Relaxed structures: NiBi2

A uniaxial stress strained NiBi2 along [001]. Positive strain is tensile. The atoms and the rest of the lattice relaxed, so that the only stress is the imposed one.

NiBi2 (C2/m), relaxed in r2SCAN (our DFT code):
{"group": "C2/m", "cell": {"a": 13.02, "b": 4.06, "c": 5.559, "beta": 100.17}, "sites": [["Bi", "4i", 0.0899, 0.5, 0.3104], ["Bi", "4i", 0.1633, 0, 0.8194], ["Ni", "4i", 0.2307, 0, 0.3507]]}

NiBi2 (C2/m), relaxed in PBEsol (our DFT code):
{"group": "C2/m", "cell": {"a": 12.788, "b": 4.025, "c": 5.458, "beta": 100.6}, "sites": [["Bi", "4i", 0.0853, 0.5, 0.3025], ["Bi", "4i", 0.1596, 0, 0.8201], ["Ni", "4i", 0.23, 0, 0.3503]]}

NiBi2 (C2/m), relaxed in HISS (our DFT code):
{"group": "C2/m", "cell": {"a": 12.847, "b": 4.049, "c": 5.481, "beta": 101.13}, "sites": [["Bi", "4i", 0.0881, 0.5, 0.3056], ["Bi", "4i", 0.1628, 0, 0.8129], ["Ni", "4i", 0.2293, 0, 0.3464]]}

NiBi2 (C2/m), relaxed in HSE06 (our DFT code):
{"group": "C2/m", "cell": {"a": 12.881, "b": 4.057, "c": 5.5, "beta": 101.05}, "sites": [["Bi", "4i", 0.0872, 0.5, 0.3048], ["Bi", "4i", 0.162, 0, 0.8151], ["Ni", "4i", 0.2296, 0, 0.3475]]}

NiBi2 (C2/m), relaxed in rev-vdW-DF2 (CP2K):
{"group": "C2/m", "cell": {"a": 13.193, "b": 4.101, "c": 5.623, "beta": 100.23}, "sites": [["Bi", "4i", 0.0869, 0.5, 0.3047], ["Bi", "4i", 0.16, 0, 0.8211], ["Ni", "4i", 0.2323, 0, 0.3544]]}

NiBi2 (C2/m), +0.8% uniaxial strain along [001], relaxed in r2SCAN (our DFT code):
{"group": "C2/m", "cell": {"a": 13.0, "b": 4.05, "c": 5.606, "beta": 100.19}, "sites": [["Bi", "4i", 0.09, 0.5, 0.3109], ["Bi", "4i", 0.1636, 0, 0.8189], ["Ni", "4i", 0.2308, 0, 0.3512]]}

NiBi2 (C2/m), +0.8% uniaxial strain along [001], relaxed in PBEsol (our DFT code):
{"group": "C2/m", "cell": {"a": 12.763, "b": 4.014, "c": 5.502, "beta": 100.75}, "sites": [["Bi", "4i", 0.0852, 0.5, 0.3027], ["Bi", "4i", 0.1599, 0, 0.8198], ["Ni", "4i", 0.23, 0, 0.3504]]}

NiBi2 (C2/m), +0.8% uniaxial strain along [001], relaxed in HISS (our DFT code):
{"group": "C2/m", "cell": {"a": 12.82, "b": 4.039, "c": 5.525, "beta": 101.19}, "sites": [["Bi", "4i", 0.088, 0.5, 0.3058], ["Bi", "4i", 0.163, 0, 0.8122], ["Ni", "4i", 0.2293, 0, 0.3466]]}

NiBi2 (C2/m), +1.6% uniaxial strain along [001], relaxed in r2SCAN (our DFT code):
{"group": "C2/m", "cell": {"a": 12.977, "b": 4.041, "c": 5.65, "beta": 100.27}, "sites": [["Bi", "4i", 0.0901, 0.5, 0.3111], ["Bi", "4i", 0.1639, 0, 0.8182], ["Ni", "4i", 0.2309, 0, 0.3518]]}

NiBi2 (C2/m), +1.6% uniaxial strain along [001], relaxed in PBEsol (our DFT code):
{"group": "C2/m", "cell": {"a": 12.74, "b": 4.003, "c": 5.546, "beta": 100.9}, "sites": [["Bi", "4i", 0.0851, 0.5, 0.3029], ["Bi", "4i", 0.1602, 0, 0.8194], ["Ni", "4i", 0.2301, 0, 0.3506]]}

NiBi2 (C2/m), +1.6% uniaxial strain along [001], relaxed in HISS (our DFT code):
{"group": "C2/m", "cell": {"a": 12.795, "b": 4.03, "c": 5.569, "beta": 101.28}, "sites": [["Bi", "4i", 0.088, 0.5, 0.306], ["Bi", "4i", 0.1632, 0, 0.8115], ["Ni", "4i", 0.2295, 0, 0.3471]]}

NiBi2 (C2/m), +2.4% uniaxial strain along [001], relaxed in r2SCAN (our DFT code):
{"group": "C2/m", "cell": {"a": 12.957, "b": 4.033, "c": 5.695, "beta": 100.35}, "sites": [["Bi", "4i", 0.0901, 0.5, 0.3113], ["Bi", "4i", 0.1643, 0, 0.8172], ["Ni", "4i", 0.231, 0, 0.3526]]}

NiBi2 (C2/m), +2.4% uniaxial strain along [001], relaxed in PBEsol (our DFT code):
{"group": "C2/m", "cell": {"a": 12.718, "b": 3.993, "c": 5.589, "beta": 101.06}, "sites": [["Bi", "4i", 0.085, 0.5, 0.3031], ["Bi", "4i", 0.1605, 0, 0.8191], ["Ni", "4i", 0.2301, 0, 0.3507]]}

NiBi2 (C2/m), +2.4% uniaxial strain along [001], relaxed in HISS (our DFT code):
{"group": "C2/m", "cell": {"a": 12.775, "b": 4.02, "c": 5.613, "beta": 101.43}, "sites": [["Bi", "4i", 0.088, 0.5, 0.3061], ["Bi", "4i", 0.1635, 0, 0.8107], ["Ni", "4i", 0.2297, 0, 0.3478]]}

NiBi2 (C2/m), +2.4% uniaxial strain along [001], relaxed in HSE06 (our DFT code):
{"group": "C2/m", "cell": {"a": 12.806, "b": 4.027, "c": 5.633, "beta": 101.32}, "sites": [["Bi", "4i", 0.0872, 0.5, 0.3056], ["Bi", "4i", 0.1627, 0, 0.8136], ["Ni", "4i", 0.23, 0, 0.3487]]}

NiBi2 (C2/m), +2.4% uniaxial strain along [001], relaxed in rev-vdW-DF2 (CP2K):
{"group": "C2/m", "cell": {"a": 13.123, "b": 4.064, "c": 5.761, "beta": 100.26}, "sites": [["Bi", "4i", 0.0871, 0.5, 0.3057], ["Bi", "4i", 0.1605, 0, 0.8205], ["Ni", "4i", 0.2338, 0, 0.3568]]}

NiBi2 (C2/m), +2.4% uniaxial strain along [001], other dimensions held, relaxed in r2SCAN (our DFT code):
{"group": "C2/m", "cell": {"a": 13.033, "b": 4.059, "c": 5.695, "beta": 100.33}, "sites": [["Bi", "4i", 0.0913, 0.5, 0.3123], ["Bi", "4i", 0.1651, 0, 0.8163], ["Ni", "4i", 0.2311, 0, 0.3529]]}

NiBi2 (C2/m), +2.4% uniaxial strain along [001], other dimensions held, relaxed in PBEsol (our DFT code):
{"group": "C2/m", "cell": {"a": 12.8, "b": 4.025, "c": 5.589, "beta": 100.85}, "sites": [["Bi", "4i", 0.0864, 0.5, 0.3045], ["Bi", "4i", 0.1613, 0, 0.8185], ["Ni", "4i", 0.2303, 0, 0.3516]]}

NiBi2 (C2/m), +2.4% uniaxial strain along [001], other dimensions held, relaxed in HISS (our DFT code):
{"group": "C2/m", "cell": {"a": 12.859, "b": 4.049, "c": 5.613, "beta": 101.39}, "sites": [["Bi", "4i", 0.0895, 0.5, 0.3069], ["Bi", "4i", 0.1641, 0, 0.8092], ["Ni", "4i", 0.2298, 0, 0.3482]]}
